Relaxed structures: YAg8

Films of YAg8 were cut with (100), (110) or (101) faces. Each has the bulk's composition, and bare surfaces. Indices refer to the conventional cell of the ordered crystal (I4/mmm). On the cubic axes of the simpler crystal in which Y and Ag aren't told apart, (100) is of the type {110}, (110) is of the type {100} and (101) is of the type {311}. The in-plane lattice was held at the bulk's, and all atoms relaxed.

The (100) surface of YAg8 (I4/mmm), 8.8 Å film, relaxed in r2SCAN:
18
Lattice="8.8667 0 0 0 4.2586 0 0 0 20.3854" pbc="T T F"
Ag 2.827 0 6.535
Ag 6.039 0 6.535
Ag 0 0 6.722
Y 4.433 2.129 7.828
Ag 1.422 2.129 7.954
Ag 7.445 2.129 7.954
Ag 0 0 9.547
Ag 2.914 0 9.523
Ag 5.953 0 9.523
Ag 4.433 2.129 10.839
Ag 1.52 2.129 10.862
Ag 7.347 2.129 10.862
Ag 3.011 0 12.431
Ag 5.855 0 12.431
Y 0 0 12.558
Ag 4.433 2.129 13.664
Ag 1.606 2.129 13.85
Ag 7.261 2.129 13.85

The (100) surface of YAg8 (I4/mmm), 8.8 Å film, relaxed in PBEsol:
18
Lattice="8.7507 0 0 0 4.2058 0 0 0 20.3854" pbc="T T F"
Ag 2.803 0 6.576
Ag 5.948 0 6.576
Ag 0 0 6.754
Y 4.375 2.103 7.871
Ag 1.407 2.103 7.986
Ag 7.344 2.103 7.986
Ag 0 0 9.544
Ag 2.879 0 9.525
Ag 5.872 0 9.525
Ag 4.375 2.103 10.842
Ag 1.496 2.103 10.861
Ag 7.254 2.103 10.861
Ag 2.968 0 12.399
Ag 5.782 0 12.399
Y 0 0 12.514
Ag 4.375 2.103 13.632
Ag 1.572 2.103 13.809
Ag 7.178 2.103 13.809

The (101) surface of YAg8 (I4/mmm), 7.6 Å film, relaxed in r2SCAN:
18
Lattice="6.6214 0.0004 0 -0.6852 6.5858 0 0 0 19.3558" pbc="T T F"
Ag 3.068 3.203 6.573
Ag 1.492 0.874 6.721
Ag 5.221 5.012 6.721
Y 5.157 1.321 7.468
Ag 0.633 3.453 7.866
Ag 2.567 5.599 7.866
Ag -0.072 6.033 8.995
Ag 2.613 1.698 9.149
Ag 4.518 3.811 9.149
Ag -0.105 2.009 10.207
Ag 3.927 6.483 10.207
Ag 1.895 4.261 10.361
Ag 1.875 0.254 11.49
Ag 5.877 4.695 11.49
Y 3.973 2.388 11.888
Ag 1.016 2.833 12.635
Ag 3.223 5.282 12.635
Ag 6.061 0.505 12.783

The (101) surface of YAg8 (I4/mmm), 7.6 Å film, relaxed in PBEsol:
18
Lattice="6.5353 0 0 -0.6767 6.5001 0 0 0 19.3558" pbc="T T F"
Ag 3.036 3.154 6.616
Ag 1.467 0.848 6.738
Ag 5.167 4.954 6.738
Y 5.1 1.294 7.495
Ag 0.626 3.406 7.89
Ag 2.536 5.525 7.89
Ag -0.073 5.956 9.008
Ag 2.579 1.67 9.144
Ag 4.465 3.762 9.144
Ag -0.104 1.989 10.211
Ag 3.869 6.397 10.211
Ag 1.872 4.203 10.348
Ag 1.849 0.253 11.466
Ag 5.798 4.634 11.466
Y 3.911 2.365 11.861
Ag 1.009 2.811 12.618
Ag 3.167 5.206 12.618
Ag 5.974 0.506 12.74
